Trigonal Al5BN2As4 from first principles

Al5BN2As4 was built from Al5BP2As4 (P3m1; itself made from AlAs by substitution) by replacing P by N.

Method
We optimised the atoms and lattice with plane-wave r2SCAN in our DFT code, keeping the symmetry. For comparison we relaxed it with the hybrid HSE06 (our DFT code) and PBEsol (our DFT code).

Computing times, on virtual CPUs of a shared Intel Xeon server
Method | k-points | One run
r2SCAN (our DFT code) | 9×9×2 | 69 s on 1 CPU
PBEsol (our DFT code) | 9×9×2 | 50 s on 1 CPU
r2SCAN+D3(BJ) (GPAW) | 9×9×2 | not given
HSE06 (our DFT code) | 9×9×2 | 2.5 min on 4 CPUs
One run is the wall time to compute the 12-atom cell from scratch, at fixed geometry with those k-points, plus any analysis of its bands, orbitals and charges, which differs between methods.

HSE06 tends to make a metal's bands too wide and its moments too large, so a GGA is often nearer to measurement. The density of states is a broadened average over interpolated bands, and can be 20% or more from the value at the Fermi level itself.

Properties
Formation energy (eV/atom): r2SCAN gives −0.450, HSE06 gives −0.405, PBEsol gives −0.328
Volume per atom (Å³): r2SCAN gives 16.96, HSE06 gives 16.89, PBEsol gives 16.85
Bulk modulus (GPa): HSE06 gives 101, PBEsol gives 92
Density of states within 0.4 eV of E_F (states/eV per atom): r2SCAN gives 0.04, HSE06 gives 0.03, PBEsol gives 0.11

It has no band gap in r2SCAN, and the states at the Fermi level are mainly As p. It has none in HSE06 either.

Stability
At 0 K, r2SCAN finds no imaginary vibration at the zone centre.

Structure
data_Al5BN2As4
_symmetry_space_group_name_H-M 'P3m1'
_symmetry_Int_Tables_number 156
_cell_length_a 3.607
_cell_length_b 3.607
_cell_length_c 18.064
_cell_angle_alpha 90
_cell_angle_beta 90
_cell_angle_gamma 120
loop_
_atom_site_label
_atom_site_fract_x
_atom_site_fract_y
_atom_site_fract_z
B1 0.3333 0.6667 0.1421
Al1 0 0 0.0291
Al2 0.6667 0.3333 0.3214
Al3 0 0 0.5126
Al4 0.3333 0.6667 0.6453
Al5 0.6667 0.3333 0.8377
N1 0.3333 0.6667 0.0569
N2 0.3333 0.6667 0.5408
As1 0.6667 0.3333 0.1856
As2 0 0 0.379
As3 0.6667 0.3333 0.7041
As4 0 0 0.8953